Relaxed structures: Li3PS2Se2

One point defect at a time was put into Li3PS2Se2: Se-on-S antisite; S-on-Se antisite. The perfect cell has 32 atoms. Its lattice was held, and the atoms relaxed.

A neutral Se-on-S antisite in Li3PS2Se2 (Fmm2), 32-atom cell, relaxed in PBE (VASP) (doubtful: the result may have an error that comes from the set-up or the analysis):
32
Lattice="0 -8.1882 0 0 0 10.3386 -8.1601 4.0941 5.1693" pbc="T T T"
P -0.02 0 0.074
S -1.723 0 1.247
Li -2.068 -6.138 2.458
Li -2.068 -2.05 2.458
Se -0.026 -5.914 3.9
Se -0.026 -2.275 3.9
Se -4.057 -1.831 3.976
Se -4.057 1.831 3.976
P -0.046 -4.094 5.191
Li -8.153 0 5.303
P -4.073 0 5.25
Li -0.024 0 5.257
Li -4.104 -4.094 5.361
S -6.498 -4.094 6.445
S -1.726 -4.094 6.39
S -5.77 0 6.426
S -2.377 0 6.434
Li -2.013 -6.131 7.638
Li -2.013 -2.057 7.638
Li -6.129 -2.041 7.65
Li -6.129 2.041 7.65
Se -4.07 -5.908 9.06
Se -4.07 -2.28 9.06
P -4.084 -4.094 10.36
Li -4.005 0 10.395
S -5.794 -4.094 11.519
S -2.406 -4.094 11.566
Se -6.392 0 11.667
Li -6.088 -2.154 12.892
Li -6.088 2.154 12.892
Se -8.152 -2.275 14.292
Se -8.152 2.275 14.292

A neutral S-on-Se antisite in Li3PS2Se2 (Fmm2), 32-atom cell, relaxed in PBE (VASP):
32
Lattice="0 -8.1882 0 0 0 10.3386 -8.1601 4.0941 5.1693" pbc="T T T"
P -0.003 -0.013 0.053
S -1.718 -0.011 1.211
Li -2.047 -6.158 2.471
Li -2.056 -2.061 2.46
Se -0.005 -5.928 3.93
Se -0.001 -2.286 3.926
Se -4.08 1.832 3.949
Se -4.08 -1.808 3.965
Li -4.08 -4.08 5.31
Li -8.143 -0.004 5.303
P -4.08 0.019 5.252
Li -0.017 -0.004 5.303
S -6.482 -4.1 6.427
S -1.678 -4.1 6.427
S -5.769 0.035 6.446
S -2.391 0.035 6.446
Li -6.133 -2.04 7.632
Li -2.027 -2.04 7.632
Li -2.125 -6.112 7.748
Li -6.035 2.077 7.748
Se 0.001 -6.38 9.095
Se -4.08 -2.323 9.06
S -4.08 -5.84 9.178
P -4.08 -4.142 10.361
P -8.157 -0.013 10.392
Li -4.08 0.055 10.359
S -6.443 -0.011 11.55
S -5.769 -4.12 11.554
S -2.391 -4.12 11.554
Li -6.104 -2.061 12.799
Li -6.113 2.03 12.81
Se -8.155 2.261 14.269
